Relaxed structures: CaZn3Al

Films of CaZn3Al with (100) faces were cut to different thicknesses. Each has the bulk's composition, and bare surfaces. The in-plane lattice was held at the bulk's, and all atoms relaxed.

CaZn3Al (I4mm), relaxed in r2SCAN+D3(BJ):
{"group": "I4mm", "cell": {"a": 4.204, "c": 10.539}, "sites": [["Al", "2a", 0, 0, 0.3784], ["Ca", "2a", 0, 0, 0.0004], ["Zn", "2a", 0, 0, 0.6137], ["Zn", "4b", 0, 0.5, 0.2446]]}

The (100) surface of CaZn3Al (I4mm), 4.2 Å film, relaxed in r2SCAN:
10
Lattice="10.5783 0 0 0 4.245 0 0 0 15.0812" pbc="T T F"
Zn 1.132 2.122 6.228
Al 9.211 2.122 6.293
Zn 2.575 0 6.646
Ca 5.364 2.122 6.835
Zn 7.968 0 6.901
Ca 0.075 0 8.246
Zn 2.678 2.122 8.181
Zn 7.865 2.122 8.435
Al 3.922 0 8.788
Zn 6.421 0 8.853

The (100) surface of CaZn3Al (I4mm), 4.2 Å film, relaxed in PBEsol:
10
Lattice="10.6484 0 0 0 4.1857 0 0 0 15.0812" pbc="T T F"
Al 9.322 2.093 6.237
Zn 1.168 2.093 6.285
Zn 2.602 0 6.702
Zn 7.985 0 6.787
Ca 5.348 2.093 6.854
Ca 0.023 0 8.227
Zn 2.66 2.093 8.294
Zn 7.927 2.093 8.379
Al 3.998 0 8.845
Zn 6.493 0 8.796

The (100) surface of CaZn3Al (I4mm), 4.2 Å film, relaxed in r2SCAN+D3(BJ):
10
Lattice="10.5292 0 0 0 4.2065 0 0 0 15.0812" pbc="T T F"
Zn 1.14 2.103 6.231
Al 9.177 2.103 6.26
Zn 2.577 0 6.666
Ca 5.321 2.103 6.826
Zn 7.914 0 6.865
Zn 2.649 2.103 8.216
Ca 0.057 0 8.255
Zn 7.841 2.103 8.415
Al 3.913 0 8.821
Zn 6.405 0 8.85

The (100) surface of CaZn3Al (I4mm), 6.2 Å film, relaxed in r2SCAN:
15
Lattice="10.5783 0 0 0 4.245 0 0 0 17.1623" pbc="T T F"
Al 9.107 2.122 6.187
Zn 7.869 0 6.382
Ca 5.5 2.122 6.52
Zn 1.06 2.122 6.634
Zn 2.42 0 6.904
Al 4.297 0 8.581
Zn 6.728 0 8.581
Ca 10.32 0 8.581
Zn 2.78 2.122 8.581
Zn 8.005 2.122 8.581
Zn 2.42 0 10.259
Zn 1.06 2.122 10.528
Ca 5.5 2.122 10.642
Zn 7.869 0 10.78
Al 9.107 2.122 10.976

The (100) surface of CaZn3Al (I4mm), 6.2 Å film, relaxed in PBEsol:
15
Lattice="10.6484 0 0 0 4.1857 0 0 0 17.1623" pbc="T T F"
Al 9.227 2.093 6.215
Zn 7.902 0 6.438
Zn 1.089 2.093 6.633
Ca 5.505 2.093 6.565
Zn 2.451 0 6.885
Al 4.294 0 8.581
Zn 6.712 0 8.581
Ca 10.418 0 8.581
Zn 2.785 2.093 8.581
Zn 8.044 2.093 8.581
Zn 2.451 0 10.277
Zn 1.089 2.093 10.529
Ca 5.505 2.093 10.598
Zn 7.902 0 10.725
Al 9.227 2.093 10.948

The (100) surface of CaZn3Al (I4mm), 6.2 Å film, relaxed in r2SCAN+D3(BJ):
15
Lattice="10.5292 0 0 0 4.2065 0 0 0 17.1623" pbc="T T F"
Al 9.085 2.103 6.195
Zn 7.82 0 6.416
Ca 5.426 2.103 6.517
Zn 1.08 2.103 6.606
Zn 2.449 0 6.856
Al 4.251 0 8.581
Zn 6.664 0 8.581
Ca 10.312 0 8.581
Zn 2.74 2.103 8.581
Zn 7.966 2.103 8.581
Zn 2.449 0 10.306
Zn 1.08 2.103 10.557
Ca 5.426 2.103 10.646
Zn 7.82 0 10.746
Al 9.085 2.103 10.967

The (100) surface of CaZn3Al (I4mm), 8.3 Å film, relaxed in r2SCAN:
20
Lattice="10.5783 0 0 0 4.245 0 0 0 19.2435" pbc="T T F"
Al 9.087 2.122 6.189
Zn 1.056 2.122 6.326
Zn 2.466 0 6.62
Ca 5.465 2.122 6.645
Zn 7.855 0 6.691
Zn 2.679 2.122 8.33
Ca 10.525 0 8.461
Al 4.106 0 8.575
Zn 7.982 2.122 8.559
Zn 6.572 0 8.814
Zn 1.283 2.122 10.429
Zn 2.692 0 10.685
Al 9.395 2.122 10.669
Ca 5.236 2.122 10.782
Zn 7.969 0 10.914
Ca 0.176 0 12.599
Zn 2.566 2.122 12.553
Zn 7.755 2.122 12.623
Zn 6.345 0 12.917
Al 3.798 0 13.055

The (100) surface of CaZn3Al (I4mm), 8.3 Å film, relaxed in PBEsol:
20
Lattice="10.6484 0 0 0 4.1857 0 0 0 19.2435" pbc="T T F"
Al 9.186 2.093 6.239
Zn 1.072 2.093 6.37
Zn 2.486 0 6.681
Zn 7.908 0 6.749
Ca 5.497 2.093 6.715
Zn 2.7 2.093 8.358
Ca 10.592 0 8.455
Al 4.142 0 8.613
Zn 8.003 2.093 8.569
Zn 6.589 0 8.836
Zn 1.265 2.093 10.407
Al 9.466 2.093 10.631
Zn 2.679 0 10.675
Ca 5.268 2.093 10.789
Zn 8.024 0 10.885
Ca 0.172 0 12.528
Zn 2.583 2.093 12.495
Zn 7.81 2.093 12.562
Zn 6.396 0 12.874
Al 3.862 0 13.005

The (100) surface of CaZn3Al (I4mm), 8.3 Å film, relaxed in r2SCAN+D3(BJ):
20
Lattice="10.5292 0 0 0 4.2065 0 0 0 19.2435" pbc="T T F"
Al 9.085 2.103 6.163
Zn 1.101 2.103 6.288
Zn 2.509 0 6.613
Ca 5.37 2.103 6.645
Zn 7.826 0 6.7
Ca 10.501 0 8.444
Zn 2.635 2.103 8.355
Zn 7.93 2.103 8.494
Al 4.052 0 8.635
Zn 6.514 0 8.796
Zn 1.249 2.103 10.447
Al 9.316 2.103 10.609
Zn 2.665 0 10.75
Ca 5.237 2.103 10.8
Zn 7.9 0 10.888
Zn 2.561 2.103 12.544
Ca 0.106 0 12.598
Zn 7.773 2.103 12.631
Zn 6.365 0 12.956
Al 3.821 0 13.08

The (100) surface of CaZn3Al (I4mm), 10.4 Å film, relaxed in r2SCAN:
25
Lattice="10.5783 0 0 0 4.245 0 0 0 21.3247" pbc="T T F"
Al 9.115 2.122 6.129
Zn 7.862 0 6.456
Zn 1.082 2.122 6.455
Ca 5.401 2.122 6.565
Zn 2.452 0 6.725
Ca 10.478 0 8.529
Zn 2.65 2.122 8.534
Zn 7.974 2.122 8.481
Al 4.119 0 8.616
Zn 6.581 0 8.561
Zn 2.575 0 10.662
Zn 7.934 0 10.662
Zn 1.198 2.122 10.662
Ca 5.416 2.122 10.662
Al 9.285 2.122 10.662
Al 4.119 0 12.709
Zn 6.581 0 12.764
Ca 10.478 0 12.795
Zn 2.65 2.122 12.791
Zn 7.974 2.122 12.844
Zn 2.452 0 14.599
Ca 5.401 2.122 14.76
Zn 7.862 0 14.869
Zn 1.082 2.122 14.87
Al 9.115 2.122 15.195

The (100) surface of CaZn3Al (I4mm), 10.4 Å film, relaxed in PBEsol:
25
Lattice="10.6484 0 0 0 4.1857 0 0 0 21.3247" pbc="T T F"
Al 9.219 2.093 6.18
Zn 7.9 0 6.487
Zn 1.1 2.093 6.526
Ca 5.417 2.093 6.632
Zn 2.482 0 6.791
Ca 10.537 0 8.543
Zn 8.023 2.093 8.505
Zn 6.614 0 8.575
Zn 2.662 2.093 8.597
Al 4.16 0 8.668
Zn 2.559 0 10.662
Zn 7.976 0 10.662
Zn 1.175 2.093 10.662
Ca 5.479 2.093 10.662
Al 9.355 2.093 10.662
Al 4.16 0 12.657
Zn 6.614 0 12.749
Zn 2.662 2.093 12.728
Ca 10.537 0 12.781
Zn 8.023 2.093 12.82
Zn 2.482 0 14.534
Ca 5.417 2.093 14.693
Zn 7.9 0 14.838
Zn 1.1 2.093 14.798
Al 9.219 2.093 15.145

The (100) surface of CaZn3Al (I4mm), 10.4 Å film, relaxed in r2SCAN+D3(BJ):
25
Lattice="10.5292 0 0 0 4.2065 0 0 0 21.3247" pbc="T T F"
Al 9.084 2.103 6.137
Zn 7.82 0 6.481
Zn 1.088 2.103 6.469
Ca 5.354 2.103 6.575
Zn 2.459 0 6.745
Ca 10.432 0 8.539
Zn 7.941 2.103 8.482
Al 4.103 0 8.638
Zn 6.546 0 8.574
Zn 2.631 2.103 8.56
Zn 2.555 0 10.662
Zn 7.891 0 10.662
Zn 1.178 2.103 10.662
Ca 5.395 2.103 10.662
Al 9.237 2.103 10.662
Al 4.103 0 12.686
Zn 6.546 0 12.751
Ca 10.432 0 12.786
Zn 2.631 2.103 12.765
Zn 7.941 2.103 12.843
Zn 2.459 0 14.58
Ca 5.354 2.103 14.75
Zn 7.82 0 14.843
Zn 1.088 2.103 14.856
Al 9.084 2.103 15.188
